Co3Fe2NiP4 (Pmm2)

This crystal was modelled from Ru3Ni3P4 (Pmm2; itself made from Rh3P2 by substitution) by replacing Ru by Co, then replacing 66.7% of the Ni by Fe in an ordered pattern.

The geometry is from PBE (our DFT code, 420 eV cutoff) under symmetry constraints. Single-point runs followed with r2SCAN (our DFT code) and LDA (VASP).

Computing times, on virtual CPUs of a shared Intel Xeon (Granite Rapids) server
Method | k-points | One run
PBE (our DFT code) | 11×5×6 | 90 s on 8 CPUs
LDA (VASP) | 11×5×6 | not given
r2SCAN (our DFT code) | 11×5×6 | 9.2 min on 2 CPUs
One run is the wall time to compute the 10-atom cell from scratch, at fixed geometry with those k-points, plus any analysis of its bands, orbitals and charges, which differs between methods.

The density of states is a broadened average over interpolated bands, and can be 20% or more from the value at the Fermi level itself. The formation energy's elemental references include orthorhombic P. The spins were started parallel, and another order may lie lower.

The crystal is orthorhombic, Pmm2 (No. 25), with a = 3.136 Å, b = 6.272 Å, c = 5.937 Å. Its sites are P 1a (0, 0, 0.753), 2h (1/2, 0.258, 0.257), 1b (0, 1/2, 0.737); Fe 2g (0, 0.260, 0.001); Ni 1a (0, 0, 0.367); Co 2h (1/2, 0.241, 0.628), 1b (0, 1/2, 0.373).

Property | Method and value
Formation energy (eV/atom) | PBE gives −0.485
Spin moment per atom (μB) | PBE gives 0.23, r2SCAN gives 0.26, LDA gives 0.21
Volume per atom (Å³) | PBE gives 11.68
Density of states within 0.4 eV of E_F (states/eV per atom) | PBE gives 0.59, r2SCAN gives 0.40, LDA gives 0.71

It has no band gap in PBE, and the states at the Fermi level are mainly Fe d and Co d. The machine-learned potential SevenNet-0 has no result, as it relaxes the crystal to another structure.